Mg4YPt5 (P4/mmm)

The starting structure is a calculated one from the Alexandria database (agm003638875).

Our DFT code relaxed the cell in r2SCAN, with our DFT code's soft PAW datasets, plane waves to 500 eV, Gaussian smearing of 0.1 eV. A copy was also relaxed with PBEsol (our DFT code) and the machine-learned potential MACE-MPA-0.

Computing times, on virtual CPUs of a shared AMD EPYC server
Method | k-points | One run
r2SCAN (our DFT code) | 9×9×2 | 36 s on 1 CPU
r2SCAN (VASP) | 9×9×2 | not given
PBEsol (our DFT code) | 9×9×2 | 28 s on 1 CPU
mBEEF (VASP) | 9×9×2 | not given
r2SCAN+SOC (our DFT code) | 9×9×2 | 45 s on 2 CPUs
HSE06 (our DFT code) | 9×9×2 | 35 s on 6 CPUs
MACE-MPA-0 | n/a | under 1 s on 1 CPU
One run is the wall time to compute the 10-atom cell from scratch, at fixed geometry with those k-points, plus any analysis of its bands, orbitals and charges, which differs between methods.

The density of states is a broadened average over interpolated bands, and can be 20% or more from the value at the Fermi level itself.

{"space_group": "P4/mmm (No. 123)", "abc_angstrom": [3.348, 3.348, 14.971], "angles": [90, 90, 90], "sites": [["Mg", "2g", 0, 0, 0.2131], ["Mg", "2g", 0, 0, 0.4042], ["Y", "1a", 0, 0, 0], ["Pt", "1d", 0.5, 0.5, 0.5], ["Pt", "2h", 0.5, 0.5, 0.1142], ["Pt", "2h", 0.5, 0.5, 0.3063]]}

At 0 K, PBEsol finds it unstable against strain.

Property | Method and value
Formation energy (eV/atom) | r2SCAN gives −0.944, PBEsol gives −0.850, MACE-MPA-0 gives −0.901
Volume per atom (Å³) | r2SCAN gives 16.78, PBEsol gives 16.56, MACE-MPA-0 gives 16.98
Density of states at E_F (states/eV per atom) | r2SCAN gives 0.23, PBEsol gives 0.24
Highest phonon at Γ (cm⁻¹) | PBEsol gives 371, MACE-MPA-0 gives 318

It has no band gap in r2SCAN. It has none in HSE06 either.